Relaxed structures: CoPd3Ni3

In CoPd3Ni3, every Ni atom was replaced by Fe or Pt. Each began in the structure of CoPd3Ni3, and the atoms and the lattice relaxed within its symmetry.

CoPd3Fe3 (R3m), spin-polarized, relaxed in PBEsol:
{"group": "R3m", "cell": {"a": 2.663, "c": 44.009}, "sites": [["Co", "3a", 0, 0, 0.1434], ["Fe", "3a", 0, 0, 0.2842], ["Fe", "3a", 0, 0, 0.4332], ["Fe", "3a", 0, 0, 0.8532], ["Pd", "3a", 0, 0, 0.5685], ["Pd", "3a", 0, 0, 0.7189], ["Pd", "3a", 0, 0, 0.9986]]}

CoPd3Pt3 (R3m), held on the lattice of CoPd3Ni3, spin-polarized, relaxed in r2SCAN:
{"group": "R3m", "cell": {"a": 2.644, "c": 44.086}, "sites": [["Co", "3a", 0, 0, 0.1427], ["Pd", "3a", 0, 0, 0.0011], ["Pd", "3a", 0, 0, 0.5697], ["Pd", "3a", 0, 0, 0.7156], ["Pt", "3a", 0, 0, 0.2854], ["Pt", "3a", 0, 0, 0.4317], ["Pt", "3a", 0, 0, 0.8537]]}
